Relaxed structures from a DFT study of In on Ta's site in LiTaO3 (R3c)

They can include metastable forms and reference structures, such as a clean host or a free molecule. Learned potentials proposed many of the starting structures, and made any amorphous part.

A periodic cell (InLi16O48Ta15, charge -2), relaxed in r2SCAN:
80
Lattice="5.1374 -8.8982 0 -5.1374 -8.8982 0 -5.1374 -2.9661 -9.201" pbc="T T T"
Li 0.001 -11.862 -9.159
Li -5.136 -11.822 -9.17
Li -7.671 -7.431 -9.176
Li -2.6 -7.435 -9.167
Ta -5.141 -14.831 -8.502
Ta -7.726 -10.372 -8.483
Ta -2.567 -10.397 -8.477
Ta -5.123 -5.915 -8.479
O -4.238 -19.358 -7.594
O -1.661 -11.786 -7.596
O -4.372 -4.441 -7.592
O -4.131 -16.135 -7.498
O -6.778 -15.042 -7.5
O -1.62 -15.011 -7.48
O -4.504 -13.296 -7.505
O -6.732 -11.688 -7.482
O -4.24 -10.581 -7.523
O -1.918 -8.876 -7.492
O -7.045 -8.826 -7.524
O -4.126 -7.276 -7.519
Li -2.592 -13.352 -6.884
Li -5.133 -8.893 -6.898
Li -2.559 -4.442 -6.854
Li -0.006 -8.884 -6.842
In -0.002 -11.855 -6.254
Ta -2.57 -16.317 -6.183
Ta -5.137 -11.867 -6.179
Ta -2.567 -7.411 -6.177
O -3.565 -17.635 -5.216
O -3.239 -14.791 -5.214
O -6.113 -13.203 -5.213
O -3.494 -12.062 -5.214
O -5.778 -10.331 -5.208
O -3.57 -8.732 -5.203
O -6.066 -7.616 -5.198
O -0.918 -7.589 -5.21
O -3.213 -5.887 -5.217
O -0.995 -13.269 -5.06
O -0.723 -10.278 -5.082
O -3.417 -3.132 -5.075
Li -2.587 -10.387 -4.565
Li 2.571 -10.364 -4.558
Li -5.109 -5.937 -4.579
Li 0.004 -5.927 -4.522
Ta -2.532 -13.366 -3.905
Ta -5.14 -8.895 -3.866
Ta -0.034 -8.921 -3.9
Ta -2.571 -4.399 -3.897
Li -0.011 -11.875 -3.383
O -1.644 -18.012 -2.909
O 0.92 -13.565 -2.908
O -4.235 -13.544 -2.919
O -1.939 -11.796 -2.917
O -4.124 -10.204 -2.908
O 1.021 -10.223 -2.917
O -4.507 -7.357 -2.916
O 0.662 -7.359 -2.923
O -1.561 -5.792 -2.925
O -1.615 -14.679 -2.829
O -1.635 -9.054 -2.831
O -1.878 -2.943 -2.841
Li -2.568 -7.375 -2.227
Li 2.545 -7.425 -2.224
Li 0.032 -2.97 -2.224
Ta -0.012 -14.802 -1.566
Ta -2.534 -10.386 -1.569
Ta 2.546 -10.406 -1.569
Ta -0.001 -5.927 -1.616
O 1.898 -8.846 -0.652
O -0.999 -16.16 -0.615
O -3.565 -11.727 -0.649
O -3.218 -8.848 -0.611
O -1.007 -7.245 -0.616
O -3.474 -6.114 -0.649
O 1.641 -6.146 -0.615
O -0.638 -4.404 -0.613
O -0.922 -1.683 -0.607
O -0.667 -13.329 -0.542
O 1.606 -11.706 -0.539
O -0.94 -10.549 -0.536

A periodic cell (InLi38O114Ta37, charge -2), relaxed in r2SCAN:
190
Lattice="7.706 10.3812 4.6005 12.8434 -1.483 -4.6005 -5.1374 11.8642 -4.6005" pbc="T T T"
Li 7.705 10.383 -9.08
O 8.433 8.902 -7.594
O 6.064 10.493 -7.596
O 8.625 11.749 -7.595
Li 5.18 8.893 -6.835
Li 10.26 8.932 -6.833
Li 7.685 13.318 -6.835
Ta 10.27 5.938 -6.177
Ta 2.579 10.383 -6.176
In 7.708 10.382 -6.179
Ta 10.275 14.822 -6.177
O 12.205 3.01 -5.224
O 9.27 4.605 -5.222
O 6.773 5.72 -5.222
O 11.921 5.718 -5.225
O 4.435 7.429 -5.205
O 9.636 7.448 -5.201
O 6.626 8.91 -5.171
O 11.901 9.024 -5.204
O 1.562 9.065 -5.224
O -0.926 10.174 -5.223
O 4.203 10.18 -5.2
O 9.522 10.181 -5.17
O 1.925 11.919 -5.224
O 12.212 11.903 -5.222
O 6.974 12.054 -5.17
O 4.139 13.522 -5.221
O 9.285 13.518 -5.201
O 11.93 14.622 -5.224
O 6.788 14.692 -5.205
O 9.641 16.363 -5.226
O 11.845 17.962 -5.222
Li 10.28 2.963 -4.559
Li 7.701 7.412 -4.57
Li -0.001 11.862 -4.559
Li 5.141 11.873 -4.566
Li 10.282 11.86 -4.567
Li 12.846 16.316 -4.559
Li 2.557 7.426 -4.546
Li 12.842 7.397 -4.546
Li 7.724 16.319 -4.546
Ta 10.277 -0.015 -3.867
Ta 7.706 4.449 -3.879
Ta 12.863 4.451 -3.888
Ta -0.007 8.881 -3.888
Ta 5.198 8.888 -3.9
Ta 10.255 8.955 -3.9
Ta 2.571 13.348 -3.879
Ta 7.669 13.301 -3.9
Ta 12.844 13.346 -3.879
Ta -2.581 13.354 -3.867
Ta 10.265 17.811 -3.888
Ta 15.427 17.805 -3.867
O 8.605 -0.194 -2.927
O 5.796 1.535 -2.922
O 10.913 1.537 -2.92
O 3.579 3.124 -2.925
O 8.707 3.133 -2.921
O 13.852 3.122 -2.92
O 6.058 4.248 -2.925
O 11.202 4.245 -2.933
O 3.212 5.962 -2.907
O 8.35 5.982 -2.921
O 13.504 5.975 -2.923
O 6.115 7.55 -2.858
O 0.991 7.566 -2.922
O 11.311 7.568 -2.92
O -1.652 8.691 -2.92
O 3.468 8.668 -2.921
O 8.629 8.689 -2.904
O 13.784 8.699 -2.906
O 0.646 10.425 -2.933
O 5.781 10.43 -2.904
O 10.957 10.42 -2.859
O 16.057 10.436 -2.927
O -1.556 12.029 -2.919
O 3.576 12.025 -2.92
O 8.713 12.027 -2.903
O 13.844 12.02 -2.924
O 0.93 13.141 -2.922
O 11.196 13.139 -2.921
O 6.05 13.177 -2.859
O 16.325 13.151 -2.921
O -1.901 14.893 -2.928
O 3.22 14.877 -2.926
O 8.343 14.911 -2.922
O 13.485 14.872 -2.923
O 16.418 16.447 -2.926
O 1 16.461 -2.92
O 6.127 16.486 -2.905
O 11.274 16.476 -2.932
O 3.486 17.586 -2.927
O 8.627 17.606 -2.922
O 13.765 17.58 -2.92
O 10.922 19.333 -2.921
Li 7.714 1.49 -2.262
Li 0.003 5.928 -2.26
Li 10.282 5.944 -2.28
Li 15.415 5.935 -2.26
Li 2.578 10.368 -2.28
Li 7.708 10.381 -2.267
Li 0.004 14.819 -2.262
Li 10.262 14.829 -2.28
Li 15.402 14.832 -2.262
Li 7.703 19.279 -2.26
Li 5.131 5.919 -2.246
Li 12.859 10.38 -2.245
Li 5.131 14.842 -2.245
Ta 0.012 2.962 -1.576
Ta 5.14 2.962 -1.577
Ta 10.296 2.977 -1.576
Ta 2.589 7.441 -1.599
Ta 7.702 7.411 -1.576
Ta 12.814 7.417 -1.599
Ta 17.981 7.425 -1.575
Ta 0.002 11.841 -1.576
Ta 5.139 11.871 -1.575
Ta 10.282 11.86 -1.575
Ta 15.417 11.867 -1.578
Ta 2.566 16.314 -1.578
Ta 7.721 16.285 -1.599
Ta 12.825 16.324 -1.576
Ta 5.13 20.756 -1.575
O 1.677 2.774 -0.655
O 17.312 8.963 -0.655
O 4.136 19.408 -0.654
O 1.936 0.05 -0.631
O 4.153 1.639 -0.638
O 6.792 2.766 -0.621
O 4.5 4.501 -0.625
O 9.623 4.509 -0.63
O 1.565 6.097 -0.627
O 6.717 6.083 -0.599
O 11.845 6.087 -0.614
O 4.217 7.203 -0.611
O 9.357 7.213 -0.618
O 14.491 7.204 -0.628
O 1.921 8.949 -0.616
O 7.064 8.946 -0.612
O 12.207 8.948 -0.612
O 4.14 10.538 -0.617
O 9.275 10.541 -0.611
O 14.405 10.544 -0.623
O 19.542 10.549 -0.63
O 1.664 11.66 -0.629
O 6.787 11.659 -0.611
O 11.927 11.673 -0.6
O 17.057 11.675 -0.639
O 4.481 13.39 -0.601
O 9.628 13.395 -0.618
O 14.762 13.397 -0.622
O 1.571 14.983 -0.62
O 6.701 14.994 -0.611
O 11.837 14.976 -0.628
O 4.219 16.1 -0.625
O 9.36 16.111 -0.615
O 1.915 17.832 -0.639
O 7.069 17.846 -0.628
O 1.646 20.547 -0.631
Li 7.713 4.445 0.041
Li 2.579 4.458 0.029
Li 5.138 8.895 0.038
Li 10.28 8.897 0.038
Li 15.402 8.9 0.03
Li 2.565 13.344 0.041
Li 7.707 13.35 0.038
Li 12.846 13.352 0.041
Li 5.143 17.783 0.03
Ta 5.141 5.932 0.728
Ta 10.273 5.933 0.717
Ta 2.572 10.383 0.717
Ta 7.707 10.381 0.724
Ta 12.843 10.383 0.728
Ta 5.137 14.828 0.728
Ta 10.276 14.827 0.716
O 3.494 5.733 1.68
O 5.785 7.465 1.677
O 10.922 7.469 1.667
O 3.577 9.054 1.668
O 8.706 9.054 1.679
O 13.84 9.058 1.681
O 6.058 10.181 1.678
O 11.195 10.176 1.677
O 8.358 11.911 1.678
O 6.142 13.505 1.678
O 8.623 14.623 1.667
O 5.787 16.356 1.68
Li 7.704 7.407 2.344
Li 5.134 11.87 2.344
Li 10.283 11.864 2.344

A periodic cell (InLi38O114Ta37), relaxed in r2SCAN:
190
Lattice="7.706 10.3812 4.6005 12.8434 -1.483 -4.6005 -5.1374 11.8642 -4.6005" pbc="T T T"
O 5.927 10.424 -7.66
O 8.444 8.957 -7.604
O 8.629 11.869 -7.63
Li 10.312 8.84 -7.056
Li 5.038 8.828 -6.993
Li 7.692 13.422 -6.852
In 7.577 10.546 -6.452
Ta 10.279 5.896 -6.191
Ta 2.611 10.388 -6.178
Ta 10.28 14.828 -6.182
O 12.207 3.015 -5.221
O 9.274 4.589 -5.217
O 6.82 5.696 -5.224
O 11.937 5.725 -5.23
O 9.639 7.421 -5.191
O 4.678 7.551 -5.244
O 1.612 9.073 -5.197
O 11.674 9.133 -5.244
O -0.914 10.174 -5.221
O 4.302 10.156 -5.247
O 1.941 11.899 -5.209
O 12.177 11.944 -5.224
O 6.938 12.085 -5.198
O 4.131 13.51 -5.198
O 9.276 13.521 -5.221
O 11.925 14.649 -5.204
O 6.791 14.718 -5.223
O 9.642 16.373 -5.22
O 11.84 17.974 -5.209
O 7.241 9.011 -4.922
O 8.525 9.843 -4.694
Li 10.279 2.954 -4.568
Li 2.597 7.41 -4.585
Li 12.832 7.429 -4.587
Li 0.007 11.852 -4.586
Li 5.121 11.872 -4.562
Li 12.864 16.349 -4.579
Li 7.792 7.226 -4.477
Li 7.724 16.319 -4.538
Li 10.342 12.065 -4.402
Ta 10.231 0.018 -3.912
Ta 7.707 4.408 -3.86
Ta 12.816 4.444 -3.869
Ta 0.009 8.875 -3.903
Ta 2.561 13.343 -3.865
Ta 7.633 13.331 -3.926
Ta -2.564 13.398 -3.911
Ta 12.857 13.361 -3.888
Ta 10.266 17.78 -3.875
Ta 15.451 17.831 -3.874
Ta 10.248 8.779 -3.826
Ta 5.13 8.903 -3.807
O 10.802 10.444 -3.022
O 8.583 -0.178 -2.935
O 5.769 1.527 -2.944
O 10.909 1.516 -2.92
O 3.576 3.133 -2.945
O 8.705 3.089 -2.915
O 13.847 3.142 -2.918
O 6.047 4.235 -2.927
O 11.171 4.238 -2.932
O 8.318 5.934 -2.891
O 3.226 6.007 -2.936
O 13.485 5.969 -2.912
O 11.266 7.51 -2.904
O 1.03 7.578 -2.924
O 6.123 7.57 -2.858
O -1.634 8.658 -2.929
O 3.52 8.725 -2.906
O 13.724 8.671 -2.947
O 0.592 10.43 -2.904
O 16.026 10.428 -2.946
O 5.814 10.457 -2.924
O -1.626 12.045 -2.911
O 3.56 12.018 -2.914
O 13.829 12.018 -2.931
O 8.712 12.09 -2.926
O 0.893 13.135 -2.922
O 11.208 13.148 -2.921
O 16.317 13.142 -2.918
O 6.037 13.187 -2.858
O -1.884 14.913 -2.939
O 3.196 14.874 -2.918
O 8.345 14.923 -2.937
O 13.513 14.893 -2.918
O 0.982 16.461 -2.89
O 6.122 16.461 -2.885
O 11.295 16.507 -2.889
O 16.429 16.473 -2.919
O 3.483 17.574 -2.898
O 8.621 17.605 -2.926
O 13.792 17.605 -2.927
O 10.892 19.339 -2.932
Li 7.799 10.34 -2.775
O 8.72 8.546 -2.695
Li 7.682 1.477 -2.251
Li 0.001 5.93 -2.272
Li 15.415 5.922 -2.267
Li 12.797 10.372 -2.292
Li 0.004 14.835 -2.261
Li 10.265 14.839 -2.283
Li 15.435 14.827 -2.257
Li 7.714 19.271 -2.258
Li 5.129 5.913 -2.241
Li 10.239 5.892 -2.21
Li 2.528 10.403 -2.243
Li 5.113 14.841 -2.239
Ta 0.003 2.963 -1.587
Ta 5.132 2.971 -1.584
Ta 10.271 2.956 -1.56
Ta 2.554 7.386 -1.555
Ta 12.862 7.391 -1.557
Ta 17.97 7.43 -1.582
Ta -0.048 11.882 -1.597
Ta 5.146 11.874 -1.567
Ta 10.247 11.863 -1.573
Ta 15.383 11.858 -1.591
Ta 2.563 16.327 -1.562
Ta 7.717 16.265 -1.601
Ta 12.901 16.305 -1.591
Ta 5.144 20.769 -1.593
Ta 7.671 7.386 -1.494
O 1.687 2.793 -0.687
O 17.285 8.975 -0.69
O 11.914 11.624 -0.665
O 17.044 11.671 -0.656
O 1.94 0.064 -0.648
O 4.153 1.629 -0.645
O 6.779 2.742 -0.628
O 4.47 4.488 -0.624
O 9.621 4.489 -0.617
O 6.685 6.005 -0.587
O 1.569 6.08 -0.614
O 11.841 6.083 -0.601
O 4.214 7.2 -0.622
O 14.5 7.218 -0.621
O 1.912 8.94 -0.639
O 12.185 8.931 -0.638
O 9.268 10.538 -0.615
O 14.404 10.518 -0.63
O 4.106 10.551 -0.626
O 19.541 10.556 -0.63
O 1.578 11.636 -0.616
O 6.762 11.675 -0.581
O 4.47 13.39 -0.602
O 9.639 13.401 -0.618
O 14.743 13.376 -0.62
O 1.566 14.977 -0.614
O 6.704 14.99 -0.598
O 11.857 15.038 -0.617
O 4.216 16.098 -0.615
O 9.373 16.111 -0.63
O 1.928 17.845 -0.618
O 7.093 17.849 -0.631
O 4.146 19.43 -0.644
O 1.645 20.547 -0.647
O 9.322 7.164 -0.54
O 7.012 8.894 -0.54
Li 2.567 4.458 0.044
Li 10.266 8.88 0.026
Li 15.407 8.895 0.045
Li 2.549 13.326 0.03
Li 7.706 13.35 0.045
Li 12.818 13.335 0.03
Li 5.161 17.791 0.011
Li 7.705 4.415 0.057
Li 5.099 8.894 0.061
Ta 5.133 5.917 0.738
Ta 10.273 5.921 0.749
Ta 2.548 10.371 0.715
Ta 7.693 10.376 0.701
Ta 12.854 10.366 0.716
Ta 5.122 14.816 0.725
Ta 10.272 14.847 0.718
O 3.472 5.736 1.679
O 5.76 7.455 1.681
O 10.931 7.456 1.685
O 3.555 9.047 1.661
O 8.707 9.07 1.689
O 13.845 9.058 1.699
O 6.053 10.179 1.685
O 11.195 10.168 1.658
O 8.34 11.911 1.677
O 6.136 13.507 1.683
O 8.625 14.641 1.662
O 5.784 16.345 1.688
Li 7.692 7.424 2.344
Li 5.113 11.859 2.31
Li 10.272 11.865 2.308
Li 7.721 10.361 4.441

A periodic cell (InLi38O114Ta37, charge +2), relaxed in r2SCAN:
190
Lattice="7.706 10.3812 4.6005 12.8434 -1.483 -4.6005 -5.1374 11.8642 -4.6005" pbc="T T T"
O 7.19 9.68 -8.58
O 6.139 10.24 -7.779
O 8.629 11.66 -7.505
Li 5.138 8.787 -6.773
Li 7.687 13.314 -6.843
Li 10.498 8.893 -6.678
Ta 10.304 5.939 -6.166
Ta 2.611 10.338 -6.206
Ta 10.242 14.792 -6.196
In 7.71 10.487 -6.008
O 9.638 7.48 -5.26
O 1.944 11.907 -5.259
O 12.181 3.044 -5.236
O 9.267 4.629 -5.234
O 6.784 5.707 -5.231
O 11.93 5.737 -5.215
O 4.47 7.434 -5.229
O 6.667 8.917 -5.225
O 11.922 9.036 -5.222
O 1.585 9.069 -5.223
O 9.565 10.137 -5.243
O -0.92 10.177 -5.226
O 4.247 10.168 -5.239
O 12.212 11.911 -5.239
O 6.885 12.124 -5.171
O 4.135 13.521 -5.249
O 9.264 13.496 -5.212
O 11.915 14.599 -5.24
O 6.792 14.717 -5.199
O 9.646 16.354 -5.233
O 11.841 17.967 -5.244
O 14.419 19.153 -5.063
Li 10.276 3.079 -4.554
Li 7.725 7.392 -4.621
Li 12.843 7.406 -4.557
Li -0.022 11.86 -4.59
Li 5.087 11.884 -4.574
Li 10.298 11.856 -4.604
Li 7.732 16.32 -4.55
Li 12.677 16.283 -4.603
Li 2.595 7.431 -4.55
Ta 10.226 0.145 -4.055
Ta 15.322 17.459 -4.061
Ta 2.548 13.29 -3.956
Ta 7.705 4.441 -3.872
Ta 12.87 4.455 -3.887
Ta 0.015 8.892 -3.887
Ta 5.215 8.892 -3.905
Ta 10.275 8.944 -3.879
Ta -2.634 13.335 -3.867
Ta 7.674 13.331 -3.877
Ta 12.835 13.376 -3.92
Ta 10.259 17.798 -3.903
O 11.199 4.227 -2.95
O 11.308 16.48 -2.962
O 8.724 -0.251 -2.939
O 5.797 1.536 -2.918
O 10.944 1.492 -2.924
O 3.581 3.127 -2.923
O 8.73 3.122 -2.948
O 13.84 3.113 -2.924
O 6.067 4.251 -2.917
O 3.217 5.964 -2.907
O 8.367 5.982 -2.922
O 13.491 5.978 -2.921
O 1.009 7.575 -2.923
O 6.132 7.551 -2.883
O 11.306 7.562 -2.937
O -1.646 8.695 -2.932
O 3.507 8.661 -2.938
O 8.637 8.707 -2.917
O 13.769 8.709 -2.929
O 0.663 10.438 -2.946
O 5.793 10.428 -2.909
O 10.95 10.427 -2.881
O 16.065 10.429 -2.925
O -1.556 12.014 -2.938
O 3.59 12.018 -2.949
O 8.708 12.019 -2.925
O 13.834 12.014 -2.938
O 0.936 13.148 -2.948
O 11.205 13.139 -2.93
O 16.321 13.15 -2.928
O 3.265 14.836 -2.943
O -1.933 14.875 -2.931
O 8.355 14.915 -2.922
O 13.501 14.877 -2.946
O 1.004 16.455 -2.938
O 6.142 16.484 -2.914
O 16.39 16.453 -2.918
O 3.481 17.575 -2.928
O 8.631 17.61 -2.929
O 13.815 17.616 -2.907
O 10.934 19.315 -2.932
O 6.067 13.191 -2.834
Li 2.594 10.343 -2.366
Li 7.742 1.483 -2.303
Li 5.134 5.92 -2.263
Li 10.301 5.928 -2.313
Li 15.337 5.873 -2.261
Li 0.019 5.963 -2.286
Li 7.715 10.391 -2.296
Li -0.036 14.821 -2.311
Li 5.21 14.837 -2.254
Li 10.265 14.846 -2.313
Li 7.706 19.275 -2.261
Li 12.821 10.373 -2.245
Li 15.412 14.81 -2.184
Ta 17.764 7.452 -1.743
Ta 2.613 16.17 -1.713
Ta 0.017 3.043 -1.607
Ta 5.131 2.954 -1.569
Ta 10.312 2.976 -1.574
Ta 2.591 7.437 -1.599
Ta 7.722 7.403 -1.612
Ta 12.825 7.428 -1.598
Ta -0.018 11.871 -1.619
Ta 5.121 11.892 -1.595
Ta 10.292 11.89 -1.593
Ta 15.331 11.881 -1.645
Ta 7.736 16.307 -1.592
Ta 12.842 16.308 -1.579
Ta 5.157 20.759 -1.584
O 1.954 0.085 -0.669
O 17.307 8.974 -0.696
O 19.524 10.571 -0.681
O 1.794 17.747 -0.657
O 4.139 1.658 -0.619
O 1.63 2.778 -0.614
O 6.797 2.77 -0.621
O 4.513 4.515 -0.621
O 9.623 4.509 -0.638
O 1.567 6.102 -0.628
O 6.731 6.129 -0.569
O 11.834 6.112 -0.611
O 4.22 7.212 -0.6
O 9.336 7.232 -0.578
O 14.496 7.201 -0.644
O 7.073 8.938 -0.609
O 1.927 8.97 -0.647
O 12.214 8.959 -0.62
O 4.146 10.55 -0.61
O 9.284 10.547 -0.616
O 14.422 10.553 -0.619
O 1.672 11.71 -0.647
O 6.775 11.672 -0.602
O 11.925 11.668 -0.61
O 17.05 11.726 -0.636
O 4.476 13.406 -0.611
O 9.623 13.397 -0.622
O 14.766 13.399 -0.632
O 1.573 14.97 -0.647
O 6.682 15.025 -0.626
O 11.847 14.973 -0.633
O 4.19 16.147 -0.622
O 9.372 16.114 -0.618
O 7.086 17.867 -0.637
O 4.074 19.569 -0.447
Li 7.698 4.456 -0.08
Li 5.144 8.906 -0.142
Li 2.584 4.45 0.015
Li 10.31 8.908 0.007
Li 15.386 8.894 0.034
Li 2.583 13.385 0.005
Li 7.686 13.401 -0.013
Li 5.217 17.796 0.048
Li 12.847 13.348 0.056
Ta 7.723 10.407 0.643
Ta 2.497 10.467 0.631
Ta 5.119 5.927 0.728
Ta 10.289 5.907 0.704
Ta 12.855 10.389 0.728
Ta 10.303 14.836 0.703
Ta 5.127 14.856 0.714
Li 7.715 7.413 1.606
O 3.497 9.036 1.631
O 3.488 5.722 1.685
O 5.794 7.464 1.732
O 10.869 7.451 1.723
O 8.669 9.098 1.741
O 13.882 9.069 1.664
O 6.099 10.155 1.722
O 11.204 10.154 1.681
O 6.148 13.536 1.653
O 8.628 14.622 1.657
O 5.777 16.386 1.666
O 8.33 11.861 1.754
Li 5.166 11.887 2.168
Li 10.301 11.865 2.346
Li 7.775 10.528 3.467

A periodic cell (InLi38O114Ta37, charge +1, atomic moments summing to 0.9 μB), relaxed in r2SCAN:
190
Lattice="7.706 10.3812 4.6005 12.8434 -1.483 -4.6005 -5.1374 11.8642 -4.6005" pbc="T T T"
O 5.915 10.415 -7.661
O 8.639 11.86 -7.615
O 8.443 8.947 -7.541
Li 10.333 8.838 -7.131
Li 5.017 8.826 -6.996
Li 7.693 13.415 -6.843
In 7.57 10.535 -6.48
Ta 10.278 5.91 -6.19
Ta 2.59 10.385 -6.178
Ta 10.276 14.821 -6.17
O 12.199 3.02 -5.217
O 9.269 4.618 -5.206
O 6.807 5.696 -5.217
O 11.92 5.74 -5.208
O 4.62 7.524 -5.224
O 9.613 7.488 -5.209
O 1.6 9.063 -5.193
O 11.705 9.117 -5.238
O 4.285 10.147 -5.241
O -0.92 10.168 -5.215
O 1.935 11.895 -5.203
O 12.182 11.94 -5.217
O 6.978 12.038 -5.202
O 4.132 13.5 -5.19
O 9.284 13.512 -5.205
O 11.925 14.644 -5.201
O 6.788 14.68 -5.217
O 9.638 16.371 -5.215
O 11.845 17.966 -5.196
O 7.042 8.979 -4.96
Li 10.273 2.964 -4.57
Li 2.565 7.387 -4.58
Li 12.884 7.402 -4.592
Li 0.006 11.845 -4.589
Li 12.864 16.338 -4.572
Li 7.781 7.2 -4.504
Li 5.138 11.861 -4.548
Li 7.717 16.302 -4.535
O 8.083 9.774 -4.398
Li 10.37 12.076 -4.386
Ta 10.222 0.019 -3.912
Ta 7.701 4.401 -3.859
Ta 12.815 4.44 -3.856
Ta 0.015 8.87 -3.895
Ta 2.567 13.347 -3.868
Ta 7.648 13.316 -3.905
Ta -2.555 13.398 -3.909
Ta 12.863 13.366 -3.88
Ta 10.27 17.763 -3.859
Ta 15.436 17.831 -3.86
Ta 10.345 8.734 -3.827
Ta 5.06 8.901 -3.806
O 10.807 10.431 -3.039
O 8.575 -0.186 -2.932
O 5.765 1.524 -2.942
O 10.906 1.503 -2.909
O 3.574 3.127 -2.935
O 8.703 3.09 -2.912
O 13.842 3.138 -2.904
O 6.048 4.24 -2.916
O 11.17 4.228 -2.921
O 3.215 5.998 -2.93
O 8.317 5.954 -2.909
O 13.489 5.965 -2.898
O 11.283 7.477 -2.896
O 1.009 7.561 -2.911
O 6.133 7.592 -2.872
O -1.64 8.659 -2.928
O 3.459 8.716 -2.89
O 13.72 8.663 -2.937
O 0.591 10.426 -2.901
O 5.765 10.436 -2.914
O 16.023 10.426 -2.935
O -1.624 12.043 -2.903
O 3.547 12.017 -2.9
O 13.832 12.018 -2.925
O 8.713 12.057 -2.922
O 0.893 13.138 -2.917
O 11.207 13.139 -2.919
O 16.316 13.144 -2.91
O 6.034 13.163 -2.87
O -1.887 14.917 -2.937
O 3.194 14.877 -2.914
O 8.335 14.902 -2.929
O 13.509 14.896 -2.912
O 0.984 16.471 -2.888
O 6.12 16.464 -2.891
O 11.292 16.486 -2.884
O 16.419 16.481 -2.905
O 3.48 17.583 -2.903
O 8.619 17.593 -2.921
O 13.785 17.61 -2.905
O 10.885 19.329 -2.92
O 8.75 8.59 -2.731
Li 7.708 10.396 -2.373
Li 7.678 1.473 -2.252
Li -0.01 5.922 -2.264
Li 15.42 5.913 -2.257
Li 12.811 10.371 -2.283
Li 0.005 14.846 -2.258
Li 10.258 14.824 -2.273
Li 15.429 14.831 -2.251
Li 7.704 19.26 -2.255
Li 5.11 5.911 -2.247
Li 10.225 5.869 -2.183
Li 2.51 10.397 -2.223
Li 5.116 14.836 -2.242
Ta 10.272 2.948 -1.557
Ta -0.003 2.97 -1.581
Ta 5.132 2.971 -1.58
Ta 17.966 7.423 -1.572
Ta -0.028 11.9 -1.602
Ta 5.121 11.87 -1.562
Ta 10.255 11.855 -1.572
Ta 15.381 11.856 -1.586
Ta 2.565 16.332 -1.559
Ta 7.709 16.267 -1.592
Ta 12.883 16.298 -1.574
Ta 5.144 20.769 -1.586
Ta 2.544 7.376 -1.545
Ta 7.654 7.367 -1.511
Ta 12.896 7.384 -1.528
O 1.678 2.787 -0.679
O 17.284 8.973 -0.689
O 11.918 11.61 -0.667
O 1.939 0.063 -0.642
O 4.155 1.627 -0.637
O 6.781 2.74 -0.625
O 4.477 4.488 -0.616
O 9.622 4.487 -0.618
O 6.69 6.022 -0.587
O 1.555 6.07 -0.602
O 11.85 6.082 -0.594
O 4.213 7.193 -0.626
O 9.331 7.169 -0.588
O 14.525 7.222 -0.604
O 1.912 8.929 -0.62
O 7.028 8.91 -0.58
O 12.187 8.921 -0.632
O 4.101 10.544 -0.61
O 9.259 10.53 -0.626
O 14.404 10.518 -0.621
O 19.534 10.558 -0.628
O 1.583 11.63 -0.612
O 6.768 11.648 -0.614
O 17.04 11.673 -0.648
O 4.469 13.39 -0.594
O 9.639 13.385 -0.615
O 14.746 13.38 -0.613
O 1.566 14.984 -0.61
O 6.694 14.989 -0.596
O 11.851 15.019 -0.609
O 4.215 16.104 -0.609
O 9.365 16.094 -0.629
O 7.086 17.845 -0.627
O 1.932 17.85 -0.603
O 4.141 19.447 -0.619
O 1.645 20.552 -0.632
Li 2.563 4.452 0.049
Li 10.264 8.879 0.032
Li 2.547 13.328 0.04
Li 7.696 13.34 0.04
Li 12.816 13.327 0.034
Li 5.155 17.801 0.016
Li 7.703 4.414 0.063
Li 5.107 8.89 0.06
Li 15.415 8.896 0.052
Ta 5.118 5.919 0.749
Ta 10.271 5.921 0.745
Ta 2.55 10.366 0.729
Ta 7.692 10.372 0.719
Ta 12.848 10.364 0.722
Ta 5.117 14.82 0.732
Ta 10.267 14.837 0.724
O 3.468 5.738 1.689
O 5.761 7.458 1.681
O 10.918 7.457 1.684
O 3.552 9.04 1.675
O 13.837 9.05 1.707
O 8.699 9.062 1.69
O 6.049 10.173 1.683
O 11.189 10.167 1.661
O 8.333 11.91 1.676
O 6.133 13.51 1.685
O 8.619 14.635 1.666
O 5.77 16.354 1.707
Li 5.111 11.857 2.314
Li 10.268 11.863 2.312
Li 7.688 7.424 2.354
Li 7.717 10.378 4.409
